Relaxed structures: Zr2CN

The C and N atoms of Zr2CN were arranged in different patterns on the sites that they share. All patterns used one cell of 16 atoms with 8 of these sites, and the atoms and the lattice relaxed.

Zr2CN (Imma), relaxed in PBE (Quantum ESPRESSO):
{"group": "Imma", "cell": {"a": 6.581, "b": 9.31, "c": 6.582}, "sites": [["C", "4b", 0, 0, 0.5], ["C", "4d", 0.25, 0.25, 0.75], ["N", "4a", 0, 0, 0], ["N", "4c", 0.25, 0.25, 0.25], ["Zr", "4e", 0, 0.25, 0.5003], ["Zr", "4e", 0, 0.25, 0.997], ["Zr", "8g", 0.25, 0.0009, 0.75]]}

Zr2CN (Fd-3m), relaxed in PBE (Quantum ESPRESSO):
{"group": "Fd-3m", "origin": 2, "cell": {"a": 9.312}, "sites": [["C", "16c", 0, 0, 0], ["N", "16d", 0, 0, 0.5], ["Zr", "32e", 0.0008, 0.0008, 0.2492]]}
